Relaxed structures: Zr2SSe3

The S and Se atoms of Zr2SSe3 were arranged in different patterns on the sites that they share. All patterns used one cell of 12 atoms with 8 of these sites, and the atoms and the lattice relaxed.

Zr2SSe3 (P-3m1), P-3m1 order with 25% unlike pairs, relaxed in PBE+D3(BJ) (VASP):
{"group": "P-3m1", "cell": {"a": 3.714, "c": 23.836}, "sites": [["S", "2d", "1/3", "2/3", 0.1862], ["Se", "2d", "1/3", "2/3", 0.4325], ["Se", "2d", "1/3", "2/3", 0.6866], ["Se", "2d", "1/3", "2/3", 0.9326], ["Zr", "1a", 0, 0, 0], ["Zr", "1b", 0, 0, 0.5], ["Zr", "2c", 0, 0, 0.2447]]}

Zr2SSe3 (P-3m1), P-3m1 order with 12% unlike pairs, relaxed in PBE+D3(BJ) (VASP):
{"group": "P-3m1", "cell": {"a": 3.713, "c": 23.83}, "sites": [["S", "2d", "1/3", "2/3", 0.9402], ["Se", "2d", "1/3", "2/3", 0.1786], ["Se", "2d", "1/3", "2/3", 0.4325], ["Se", "2d", "1/3", "2/3", 0.6864], ["Zr", "1a", 0, 0, 0], ["Zr", "1b", 0, 0, 0.5], ["Zr", "2c", 0, 0, 0.246]]}
